Relaxed structures: Li2TiWF12

Biaxial strain was applied to Li2TiWF12 in the (0001) plane. Positive strain is tensile. Indices refer to the conventional cell of the ordered crystal (R-3m). The atoms and the rest of the lattice relaxed, so that the only stress is the imposed one.

Li2TiWF12 (R-3m), -3% biaxial strain in the (0001) plane, relaxed in PBE+D3(BJ) (VASP):
{"group": "R-3m", "cell": {"a": 5.56, "c": 27.306}, "sites": [["F", "18h", 0.0163, 0.5081, 0.1276], ["F", "18h", 0.02, 0.51, 0.6258], ["Li", "6c", 0, 0, 0.2744], ["Ti", "3a", 0, 0, 0], ["W", "3b", 0, 0, 0.5]]}

Li2TiWF12 (R-3m), -1.5% biaxial strain in the (0001) plane, relaxed in PBE+D3(BJ) (VASP):
{"group": "R-3m", "cell": {"a": 5.646, "c": 27.07}, "sites": [["F", "18h", 0.0208, 0.5104, 0.1273], ["F", "18h", 0.0221, 0.511, 0.6259], ["Li", "6c", 0, 0, 0.2771], ["Ti", "3a", 0, 0, 0], ["W", "3b", 0, 0, 0.5]]}

Li2TiWF12 (R-3m), +1.5% biaxial strain in the (0001) plane, relaxed in PBE+D3(BJ) (VASP):
{"group": "R-3m", "cell": {"a": 5.818, "c": 26.575}, "sites": [["F", "18h", 0.0256, 0.5128, 0.626], ["F", "18h", 0.0299, 0.515, 0.1265], ["Li", "6c", 0, 0, 0.282], ["Ti", "3a", 0, 0, 0], ["W", "3b", 0, 0, 0.5]]}

Li2TiWF12 (R-3m), +3% biaxial strain in the (0001) plane, relaxed in PBE+D3(BJ) (VASP):
{"group": "R-3m", "cell": {"a": 5.904, "c": 26.274}, "sites": [["F", "18h", 0.0271, 0.5136, 0.626], ["F", "18h", 0.0343, 0.5172, 0.1261], ["Li", "6c", 0, 0, 0.2836], ["Ti", "3a", 0, 0, 0], ["W", "3b", 0, 0, 0.5]]}

Li2TiWF12 (R-3m), +3% biaxial strain in the (0001) plane, other dimensions held, relaxed in PBE+D3(BJ) (VASP):
{"group": "R-3m", "cell": {"a": 5.904, "c": 26.831}, "sites": [["F", "18h", 0.0272, 0.5136, 0.6268], ["F", "18h", 0.0345, 0.5172, 0.1268], ["Li", "6c", 0, 0, 0.2849], ["Ti", "3a", 0, 0, 0], ["W", "3b", 0, 0, 0.5]]}
